Crystal record: YFePdSi2 (I-4m2)

The starting structure is a calculated one from the Open Quantum Materials Database.

Structure relaxed by PBEsol in our DFT code. Also run on that structure: the hybrid HSE06 (our DFT code) and r2SCAN (VASP). Relaxed separately: the machine-learned potential SevenNet-l3i5.

Computing times, on virtual CPUs of a shared AMD EPYC server
Method | k-points | One run
PBEsol (our DFT code) | 10×10×10 | 34 s on 1 CPU
r2SCAN (VASP) | 10×10×10 | not given
TM (VASP) | 10×10×10 | not given
HSE06 (our DFT code) | 10×10×10 | 49 s on 8 CPUs
HISS (our DFT code) | 10×10×10 | 55 s on 8 CPUs
SevenNet-l3i5 | n/a | under 1 s on 1 CPU
PBEsol+DMFT (w2dynamics) | 10×10×10 | not given
One run is the wall time to compute the 5-atom cell from scratch, at fixed geometry with those k-points, plus any analysis of its bands, orbitals and charges, which differs between methods. DMFT's k-points and times are for primitive cells, which can have fewer atoms, and one run covers its bands and all the iterations of its loop.

The properties listed below are for a state with no moment on Fe. HSE06 tends to make a metal's bands too wide and its moments too large, so a GGA is often nearer to measurement. The density of states is a broadened average over interpolated bands, and can be 20% or more from the value at the Fermi level itself.

{"space_group": "I-4m2 (No. 119)", "abc_angstrom": [3.949, 3.949, 9.899], "angles": [90, 90, 90], "sites": [["Si", "4e", 0, 0, 0.3779], ["Fe", "2c", 0, 0.5, 0.25], ["Y", "2a", 0, 0, 0], ["Pd", "2d", 0.5, 0, 0.25]]}

At 0 K, PBEsol finds no imaginary vibration at the zone centre.

Formation energy (eV/atom): PBEsol gives −0.853, SevenNet-l3i5 gives −0.761
Volume per atom (Å³): PBEsol gives 15.44, SevenNet-l3i5 gives 16.03
Bulk modulus (GPa): PBEsol gives 154, SevenNet-l3i5 gives 128
Density of states at E_F (states/eV per atom): PBEsol gives 0.57, HSE06 gives 0.25, r2SCAN gives 0.44
Shear modulus (GPa): PBEsol gives 90, SevenNet-l3i5 gives 52
Debye temperature from elasticity (K): PBEsol gives 490, SevenNet-l3i5 gives 378
Highest phonon at Γ (cm⁻¹): PBEsol gives 435, SevenNet-l3i5 gives 391

It has no band gap in PBEsol. It has none in HSE06 or HISS either. Dynamical mean-field theory (PBEsol+DMFT in w2dynamics; U = 6.6 eV and J = 0.82 eV on Fe d; U = 5.1 eV and J = 0.7 eV on Pd d) describes the paramagnet at 600 K. Such results depend on U and J. The paramagnet is a Fermi liquid. It has a mass enhancement of 1.4 and no large unscreened d moment.